Relaxed structures: ZnO

Biaxial strain was applied to ZnO in the (0001) plane. Positive strain is tensile. The atoms and the rest of the lattice relaxed, so that the only stress is the imposed one.

ZnO (P63mc), +1.2% biaxial strain in the (0001) plane, relaxed in LDA (VASP):
{"group": "P6_3mc", "cell": {"a": 3.235, "c": 5.102}, "sites": [["O", "2b", "1/3", "2/3", 0.3826], ["Zn", "2b", "1/3", "2/3", 0.9977]]}

ZnO (P63mc), +1.2% biaxial strain in the (0001) plane, relaxed in WC (SIESTA):
{"group": "P6_3mc", "cell": {"a": 3.284, "c": 5.133}, "sites": [["O", "2b", "1/3", "2/3", 0.384], ["Zn", "2b", "1/3", "2/3", 0.9963]]}

ZnO (P63mc), +2.4% biaxial strain in the (0001) plane, relaxed in LDA (VASP):
{"group": "P6_3mc", "cell": {"a": 3.273, "c": 5.034}, "sites": [["O", "2b", "1/3", "2/3", 0.386], ["Zn", "2b", "1/3", "2/3", 0.9943]]}

ZnO (P63mc), +2.4% biaxial strain in the (0001) plane, relaxed in WC (SIESTA):
{"group": "P6_3mc", "cell": {"a": 3.323, "c": 5.061}, "sites": [["O", "2b", "1/3", "2/3", 0.3877], ["Zn", "2b", "1/3", "2/3", 0.9926]]}

ZnO (P63mc), +3.6% biaxial strain in the (0001) plane, relaxed in LDA (VASP):
{"group": "P6_3mc", "cell": {"a": 3.311, "c": 4.958}, "sites": [["O", "2b", "1/3", "2/3", 0.3898], ["Zn", "2b", "1/3", "2/3", 0.9905]]}

ZnO (P63mc), +3.6% biaxial strain in the (0001) plane, relaxed in WC (SIESTA):
{"group": "P6_3mc", "cell": {"a": 3.362, "c": 4.986}, "sites": [["O", "2b", "1/3", "2/3", 0.3915], ["Zn", "2b", "1/3", "2/3", 0.9888]]}

ZnO (P63mc), +3.6% biaxial strain in the (0001) plane, other dimensions held, relaxed in LDA (VASP):
{"group": "P6_3mc", "cell": {"a": 3.311, "c": 5.167}, "sites": [["O", "2b", "1/3", "2/3", 0.3835], ["Zn", "2b", "1/3", "2/3", 0.9968]]}

ZnO (P63mc), +3.6% biaxial strain in the (0001) plane, other dimensions held, relaxed in WC (SIESTA):
{"group": "P6_3mc", "cell": {"a": 3.362, "c": 5.216}, "sites": [["O", "2b", "1/3", "2/3", 0.3842], ["Zn", "2b", "1/3", "2/3", 0.9961]]}
